Hexagonal ScHfC2 from first principles

This crystal was derived from ScHfN2 (P63/mmc) by replacing N by C.

Method
The geometry is from r2SCAN (our DFT code, 500 eV cutoff) under symmetry constraints. Values from the hybrid HSE06 (our DFT code) follow a separate relaxation.

Computing times, on virtual CPUs of a shared AMD EPYC server
Method | k-points | One run
r2SCAN (our DFT code) | 13×13×4 | 43 s on 1 CPU
r2SCAN+rVV10 (our DFT code) | 13×13×4 | 29 s on 1 CPU
OFR2 (VASP) | 13×13×4 | not given
HSE06 (our DFT code) | 11×11×3 | 36 s on 4 CPUs
HISS (our DFT code) | 11×11×3 | 33 s on 4 CPUs
One run is the wall time to compute the 8-atom cell from scratch, at fixed geometry with those k-points, plus any analysis of its bands, orbitals and charges, which differs between methods.

The formation energy's elemental references include diamond-cubic C. The resistivity is only the part that phonons cause in a perfect, ordered crystal, by the Boltzmann equation with harmonic phonons and no thermal expansion. In tests, half of 74 compounds measured 1.1 to 2 times r2SCAN's value, or 1.2 to 2.1 times PBEsol's, in part from their defects. A quarter measured more, carbides often several times as much, and a few about a third less than was computed. Spin-orbit coupling is left out, and can matter with Hf: in tests with Ta, W, Re, Ir and Pt, leaving it out put the resistivity 4 to 36% low. The mean over directions is the inverse of the mean conductivity, and is near a polycrystal's value. HSE06 tends to make a metal's bands too wide and its moments too large, so a GGA is often nearer to measurement.

Structure
The crystal is hexagonal (P63/mmc). Its primitive cell in POSCAR format:
ScHfC2
1.0
3.3235 0 0
-1.6617 2.8782 0
0 0 10.5757
C Sc Hf
4 2 2
Direct
0.3333 0.6667 0.6203
0.6667 0.3333 0.3797
0.6667 0.3333 0.1203
0.3333 0.6667 0.8797
0.3333 0.6667 0.25
0.6667 0.3333 0.75
0 0 0
0 0 0.5

Properties
Property | r2SCAN | HSE06
Formation energy (eV/atom) | −0.739 | −0.614
Volume per atom (Å³) | 12.65 | 12.57
Resistivity from phonons at 300 K (mean over directions), in μΩ cm | 25.5 | n/a

It has no band gap in r2SCAN, and the states at the Fermi level are mainly C p and Sc d. It has none in HSE06 or HISS either.

Stability
At 0 K, r2SCAN finds no imaginary vibration in a supercell of 400 atoms, though HSE06 finds it unstable, with imaginary vibration at the zone centre (down to 465i cm⁻¹).